MgCdHg2Se4 (Pm)

MgCdHg2Se4 was built from MgHgS2 (Pmc21) by replacing 50% of the Mg by Cd in an ordered pattern, then replacing S by Se.

Structure relaxed by HSE06 in our DFT code. Also run on that structure: the hybrid DD-r2SCANH+SOC (our DFT code). Relaxed separately: r2SCAN (our DFT code).

Computing times, on virtual CPUs of a shared AMD EPYC server
Method | k-points | One run
HSE06 (our DFT code) | 6×3×4 | 3.6 min on 2 CPUs
r2SCAN (our DFT code) | 6×3×4 | 90 s on 1 CPU
r2SCAN+D3(BJ)-ATM (our DFT code) | 6×3×4 | 51 s on 1 CPU
DD-r2SCANH+SOC (our DFT code) | 3×2×2 | 4.5 min on 4 CPUs
One run is the wall time to compute the 8-atom cell from scratch, at fixed geometry with those k-points, plus any analysis of its bands, orbitals and charges, which differs between methods. One run of DD-r2SCANH+SOC (our DFT code) leaves out the run for its permittivity.

DD-r2SCANH is a dielectric-dependent global hybrid on r2SCAN, whose share of exact exchange is 1/ε∞. By the cell's electronic permittivity in r2SCAN, 1/ε∞ is 13.3%.

data_MgCdHg2Se4
_symmetry_space_group_name_H-M 'Pm'
_symmetry_Int_Tables_number 6
_cell_length_a 7.06
_cell_length_b 4.336
_cell_length_c 7.466
_cell_angle_alpha 90
_cell_angle_beta 90.04
_cell_angle_gamma 90
loop_
_atom_site_label
_atom_site_fract_x
_atom_site_fract_y
_atom_site_fract_z
Cd1 0.9982 0 0.8343
Mg1 0.4998 0 0.1694
Se1 0.6214 0 0.842
Se2 0.1329 0 0.1662
Se3 0.12 0.5 0.6665
Se4 0.6162 0.5 0.3253
Hg1 0.4992 0.5 0.6666
Hg2 0.995 0.5 0.3296

Property | Method and value
Band gap (eV) | HSE06 gives 1.08, r2SCAN gives 0.65, DD-r2SCANH+SOC gives 1.24
Formation energy (eV/atom) | HSE06 gives −0.694, r2SCAN gives −0.673
Volume per atom (Å³) | HSE06 gives 28.57, r2SCAN gives 28.54
Harmonic-mean electron mass (m_e) | r2SCAN gives 0.074
Harmonic-mean hole mass (m_e) | r2SCAN gives 0.21

In HSE06 the gap is direct. LDA in the program Quantum ESPRESSO disagrees on the band gap, giving 0.10 eV. PBEsol in our DFT code disagrees on the band gap, giving 0.19 eV. M11-L in the program VASP has no result, as it failed a test of convergence.

At 0 K, HSE06 finds no imaginary vibration at the zone centre, though r2SCAN+D3(BJ)-ATM in our DFT code finds a vibration that is very soft or unstable.